Sr2RuCuSi2 (P-4m2)

Sr2RuCuSi2 was built from Sr2RuRhSi2 (P-4m2) by replacing Rh by Cu.

The geometry is from PBEsol (our DFT code, 420 eV cutoff) under symmetry constraints. Values from the machine-learned potential PET-MAD-S 1.6 follow a separate relaxation.

Computing times, on virtual CPUs of a shared AMD EPYC server
Method | k-points | One run
PBEsol (our DFT code) | 10×10×5 | 35 s on 1 CPU
mBEEF (VASP) | 10×10×5 | not given
r2SCAN+rVV10 (VASP) | 10×10×5 | not given
HSE06 (our DFT code) | 8×8×4 | 66 s on 4 CPUs
PET-MAD-S 1.6 | n/a | under 1 s on 1 CPU
One run is the wall time to compute the 6-atom cell from scratch, at fixed geometry with those k-points, plus any analysis of its bands, orbitals and charges, which differs between methods.

The plasma energy is the unscreened one, from the bands' slopes on the Fermi surface, which was sampled on a fine grid of its own, and not on the k-mesh. It is not the plasmon's energy, which is shifted by transitions between bands. Among metals that have been measured, Drude fits to optical data mostly come within 10% of such values for simple and noble metals. They are up to about 40% lower for transition metals and their compounds, and lower still for strongly correlated ones. The mean over directions is a root mean square. The resistivity is only the part that phonons cause in a perfect, ordered crystal, by the Boltzmann equation with harmonic phonons and no thermal expansion. In tests, half of 74 compounds measured 1.1 to 2 times r2SCAN's value, or 1.2 to 2.1 times PBEsol's, in part from their defects. A quarter measured more, carbides often several times as much, and a few about a third less than was computed. The mean over directions is the inverse of the mean conductivity, and is near a polycrystal's value.

The crystal is tetragonal (P-4m2). Its primitive cell in POSCAR format:
Sr2RuCuSi2
1.0
3.9455 0 0
0 3.9455 0
0 0 8.8808
Si Sr Ru Cu
2 2 1 1
Direct
0 0.5 0.8517
0.5 0 0.1483
0 0.5 0.3127
0.5 0 0.6873
0 0 0
0.5 0.5 0

Formation energy (eV/atom): PBEsol gives −0.416, PET-MAD-S 1.6 gives −0.426
Volume per atom (Å³): PBEsol gives 23.04, PET-MAD-S 1.6 gives 23.69
Resistivity from phonons at 300 K (mean over directions), in μΩ cm: PBEsol gives 33.1
Drude plasma energy (mean over directions), in eV: PBEsol gives 3.05

It has no band gap in PBEsol. It has none in HSE06 either.

At 0 K, PBEsol finds no imaginary vibration in a supercell of 108 atoms.